Relaxed structures: BaFe2S3

A uniaxial stress strained BaFe2S3 along [100]. Positive strain is tensile. The atoms and the rest of the lattice relaxed, so that the only stress is the imposed one.

BaFe2S3 (Cmcm), -1.5% uniaxial strain along [100], relaxed in PBE (GPAW) (doubtful):
{"group": "Cmcm", "cell": {"a": 8.623, "b": 10.793, "c": 5.187}, "sites": [["Ba", "4c", 0, 0.3184, 0.25], ["Fe", "8e", 0.1468, 0, 0], ["S", "4c", 0, 0.1114, 0.75], ["S", "8g", 0.2066, 0.3897, 0.75]]}

BaFe2S3 (Cmcm), -0.75% uniaxial strain along [100], relaxed in PBE (GPAW) (doubtful):
{"group": "Cmcm", "cell": {"a": 8.689, "b": 10.755, "c": 5.183}, "sites": [["Ba", "4c", 0, 0.3192, 0.25], ["Fe", "8e", 0.146, 0, 0], ["S", "4c", 0, 0.1116, 0.75], ["S", "8g", 0.2078, 0.3896, 0.75]]}

BaFe2S3 (Cmcm), +0.75% uniaxial strain along [100], relaxed in PBE (GPAW) (doubtful):
{"group": "Cmcm", "cell": {"a": 8.82, "b": 10.682, "c": 5.174}, "sites": [["Ba", "4c", 0, 0.3205, 0.25], ["Fe", "8e", 0.1446, 0, 0], ["S", "4c", 0, 0.112, 0.75], ["S", "8g", 0.21, 0.3896, 0.75]]}

BaFe2S3 (Cmcm), +1.5% uniaxial strain along [100], relaxed in PBE (GPAW) (doubtful):
{"group": "Cmcm", "cell": {"a": 8.886, "b": 10.65, "c": 5.17}, "sites": [["Ba", "4c", 0, 0.321, 0.25], ["Fe", "8e", 0.1438, 0, 0], ["S", "4c", 0, 0.1122, 0.75], ["S", "8g", 0.2113, 0.3895, 0.75]]}

BaFe2S3 (Cmcm), +1.5% uniaxial strain along [100], other dimensions held, relaxed in PBE (GPAW) (doubtful):
{"group": "Cmcm", "cell": {"a": 8.886, "b": 10.718, "c": 5.179}, "sites": [["Ba", "4c", 0, 0.3204, 0.25], ["Fe", "8e", 0.1439, 0, 0], ["S", "4c", 0, 0.1114, 0.75], ["S", "8g", 0.2115, 0.3899, 0.75]]}
